Magnetic moments of LaMnC2 (P41)

The starting structure is that of LaRhC2 (P41), with Rh replaced by Mn.

VASP relaxed the atoms and the lattice in PBE, with PBE PAW potentials (C, Mn_pv, La), a 520 eV cutoff, Gaussian smearing of 0.1 eV and 7×7×2 k-points along the computed cell's own vectors. The spins are collinear and spin–orbit coupling is left out, so no moment has an orbital part. An atom's moment is the part within a sphere round it, so the atoms' moments needn't add up to the cell's. In a test, such moments on V to Ni lay typically 0.2 to 0.4 μB from measured ordered moments. In a test, a search of spin orders like the one below ended with antiparallel spins for three in four known antiferromagnets, and with parallel ones for seven in eight ferromagnets.

Computing times, on virtual CPUs of a shared Intel Xeon server
Method | k-points | Work | Runs | Total CPU time
PBE (VASP) | 7×7×2 | 1 cell of 16 atoms, relaxed | 5 | 2.7 h
A total includes any relaxation, mostly from another method's geometry, and further runs for band edges, spin states, other properties or references, whose cells and meshes can differ.

The PBE formation energy is against the pure elements, each relaxed by the same method, and has no fitted corrections. In a test on known compounds, such values lay typically 0.05 eV per atom from measured enthalpies, and over 0.18 in one case of ten. It doesn't show whether the crystal is stable against other compounds.

The crystal is tetragonal, P41 (No. 76), with a = 3.928 Å, c = 14.838 Å. These and the sites are of the conventional cell, and the computed one has 16 atoms.

Element | Site | Position | Spin moment in PBE (μB)
C | 4a | 0.3591, 0.3408, 0.3388 | −0.06
C | 4a | 0.3638, 0.1318, 0.2618 | −0.05
Mn | 4a | 0.3662, 0.3622, 0.4711 | 2.37
La | 4a | 0.8652, 0.1380, 0.1220 | −0.10

Net spin moment of the 16-atom cell: PBE gives 8.27 μB
Formation energy: PBE gives −0.172 eV/atom
Volume: PBE gives 14.31 Å³ per atom

In PBE the state given has parallel spins, and no gap or one of under 0.1 eV. Its spins started with sizes of 4 μB on Mn. The crystal was first relaxed from a start with parallel spins, and two other patterns of signs were then tried at that geometry. The first state is the one given. The nearest other had antiparallel spins that don't cancel, with a net moment of 4.46 μB for this cell, and lay 75 meV per atom of Mn above it. An order that wasn't tried may lie lower. The relaxation kept the symmetry of the atoms and their starting spins. Any distortions of under 0.02 Å were then averaged out.